Relaxed structures: TaMn3Pd12

In TaMn3Pd12, every Ta atom was replaced by V, Zr, Nb or Mo. Each began in the structure of TaMn3Pd12, and the atoms and the lattice relaxed within its symmetry.

TaMn3Pd12 (P4/mmm), spin-polarized, relaxed in PBEsol (VASP):
{"group": "P4/mmm", "cell": {"a": 3.876, "c": 15.429}, "sites": [["Mn", "1b", 0, 0, 0.5], ["Mn", "2g", 0, 0, 0.2548], ["Pd", "1c", 0.5, 0.5, 0], ["Pd", "1d", 0.5, 0.5, 0.5], ["Pd", "2h", 0.5, 0.5, 0.2505], ["Pd", "4i", 0, 0.5, 0.1242], ["Pd", "4i", 0, 0.5, 0.3761], ["Ta", "1a", 0, 0, 0]]}

VMn3Pd12 (P4/mmm), spin-polarized, relaxed in PBEsol (VASP):
{"group": "P4/mmm", "cell": {"a": 3.846, "c": 15.398}, "sites": [["Mn", "1b", 0, 0, 0.5], ["Mn", "2g", 0, 0, 0.2512], ["Pd", "1c", 0.5, 0.5, 0], ["Pd", "1d", 0.5, 0.5, 0.5], ["Pd", "2h", 0.5, 0.5, 0.2478], ["Pd", "4i", 0, 0.5, 0.1209], ["Pd", "4i", 0, 0.5, 0.3744], ["V", "1a", 0, 0, 0]]}

ZrMn3Pd12 (P4/mmm), spin-polarized, relaxed in PBEsol (VASP):
{"group": "P4/mmm", "cell": {"a": 3.895, "c": 15.463}, "sites": [["Mn", "1b", 0, 0, 0.5], ["Mn", "2g", 0, 0, 0.2556], ["Pd", "1c", 0.5, 0.5, 0], ["Pd", "1d", 0.5, 0.5, 0.5], ["Pd", "2h", 0.5, 0.5, 0.2535], ["Pd", "4i", 0, 0.5, 0.1294], ["Pd", "4i", 0, 0.5, 0.3774], ["Zr", "1a", 0, 0, 0]]}

NbMn3Pd12 (P4/mmm), spin-polarized, relaxed in PBEsol (VASP):
{"group": "P4/mmm", "cell": {"a": 3.875, "c": 15.44}, "sites": [["Mn", "1b", 0, 0, 0.5], ["Mn", "2g", 0, 0, 0.2548], ["Nb", "1a", 0, 0, 0], ["Pd", "1c", 0.5, 0.5, 0], ["Pd", "1d", 0.5, 0.5, 0.5], ["Pd", "2h", 0.5, 0.5, 0.2506], ["Pd", "4i", 0, 0.5, 0.1246], ["Pd", "4i", 0, 0.5, 0.3761]]}
